Relaxed structures from a DFT study of β-Ga2O3 (C2/m) with Hf on 4.17% of the Ga sites (1.6×10²¹ cm⁻³); periodic array of neutral dopants, site beside 6 O, at the undoped r2SCAN lattice

They can include metastable forms, forms that only their symmetry keeps from distorting, and reference structures, such as a clean host or a free molecule. Many lattices were held, and may come from another functional.

A doped cell (23 Ga, 1 Hf and 36 O atoms), relaxed in r2SCAN on the undoped crystal's lattice:
60
Lattice="4.7396 4.5596 5.6432 -4.7396 4.5596 -5.6432 -7.5168 4.5596 5.6385" pbc="T T T"
Ga -3.987 4.505 -3.958
O -3.539 4.571 -2.18
Ga -6.838 7.599 -1.635
O -5.797 6.095 -1.372
Ga -3.916 6.055 -0.951
O -2.007 3.04 -0.329
O -2.017 6.063 -0.317
O -8.174 7.599 -0.347
O -10.231 9.126 0.321
O -4.088 4.549 0.373
O -4.093 7.599 0.399
Ga -8.361 6.074 1.031
Ga -8.361 9.125 1.031
Ga -2.207 1.512 1.059
Ga -2.207 4.567 1.059
Ga -2.202 7.599 1.08
O -0.261 1.486 1.401
O -0.261 4.593 1.401
O -6.461 6.066 1.384
O -0.293 7.599 1.385
O -6.461 9.133 1.384
Ga -5.471 7.599 1.644
Hf 0.839 3.04 1.708
Ga -5.432 4.563 1.663
Ga 0.752 6.134 1.685
O -2.491 3.04 2.212
O -2.546 6.071 2.222
O -8.746 7.599 2.189
O -2.546 9.128 2.222
O -8.804 10.678 2.177
O -4.917 4.541 3.418
O -4.927 7.599 3.386
O -4.917 10.658 3.418
O 1.201 6.068 3.463
O 1.265 3.04 3.584
Ga -2.052 6.072 3.986
Ga -8.227 7.599 3.952
Ga -2.052 9.127 3.986
Ga -8.247 10.638 3.954
O -7.217 6.075 4.238
O -7.217 9.124 4.238
O -7.234 12.159 4.225
O -1.057 4.544 4.272
O -1.063 7.599 4.277
Ga -5.282 6.067 4.514
Ga -5.282 9.132 4.514
Ga 0.842 7.599 4.606
Ga -5.327 12.159 4.583
Ga 0.824 4.584 4.692
O 2.722 4.576 5.326
O -3.403 6.068 5.275
O -3.403 9.131 5.275
O -5.405 7.599 5.864
O 0.652 6.09 6.016
O -5.492 10.632 5.964
Ga -3.531 7.599 6.622
O -1.682 7.599 7.024
Ga -0.692 6.076 7.306
O -4.065 9.08 7.82
Ga -3.507 9.12 9.597

A doped cell (23 Ga, 1 Hf and 36 O atoms), relaxed in r2SCAN on the undoped crystal's lattice:
60
Lattice="4.7396 4.5596 5.6432 -4.7396 4.5596 -5.6432 -7.5168 4.5596 5.6385" pbc="T T T"
Ga -4.038 4.553 -3.98
O -3.559 4.561 -2.212
Ga -6.835 7.598 -1.681
O -5.831 6.084 -1.387
Ga -3.925 6.086 -1.063
O -2.036 3.039 -0.352
O -2.051 6.086 -0.335
O -8.152 7.599 -0.348
O -4.085 4.563 0.324
O -4.106 7.599 0.335
O -10.213 9.126 0.348
Ga -2.221 1.518 1.04
Ga -2.221 4.559 1.041
Ga -8.322 6.131 1.039
Ga -8.322 9.07 1.038
Ga -2.23 7.598 1.057
O -0.322 1.501 1.373
O -0.322 4.578 1.373
O -6.421 6.071 1.394
O -0.309 7.599 1.356
O -6.422 9.131 1.394
Ga 0.627 3.039 1.665
Ga -5.342 4.596 1.674
Ga 0.702 6.086 1.664
Ga -5.417 7.601 1.665
O -2.595 3.038 2.196
O -2.612 6.076 2.202
O -8.705 7.601 2.211
O -2.612 9.12 2.202
O -8.701 10.567 2.27
O 1.197 3.04 3.414
O -4.922 4.557 3.45
O 1.181 6.078 3.432
O -4.941 7.6 3.449
O -4.921 10.644 3.45
Ga -2.081 6.071 3.952
Ga -8.228 7.6 3.982
Ga -2.079 9.127 3.952
Ga -8.212 10.616 4.06
O -7.214 12.159 4.207
O -1.093 4.554 4.255
O -7.211 6.092 4.274
O -1.101 7.599 4.269
O -7.21 9.107 4.274
Ga 0.813 4.554 4.58
Ga -5.32 6.069 4.573
Ga 0.819 7.6 4.579
Ga -5.318 9.133 4.574
Ga -5.307 12.16 4.596
O 2.689 4.552 5.308
O -3.412 6.065 5.283
O -3.411 9.135 5.284
O 0.654 6.076 5.968
O -5.53 7.6 6
O -5.473 10.634 5.992
Hf -3.577 7.601 6.768
O -1.586 7.601 7.045
Ga -0.603 6.045 7.318
O -3.961 9.193 7.914
Ga -3.474 9.141 9.704
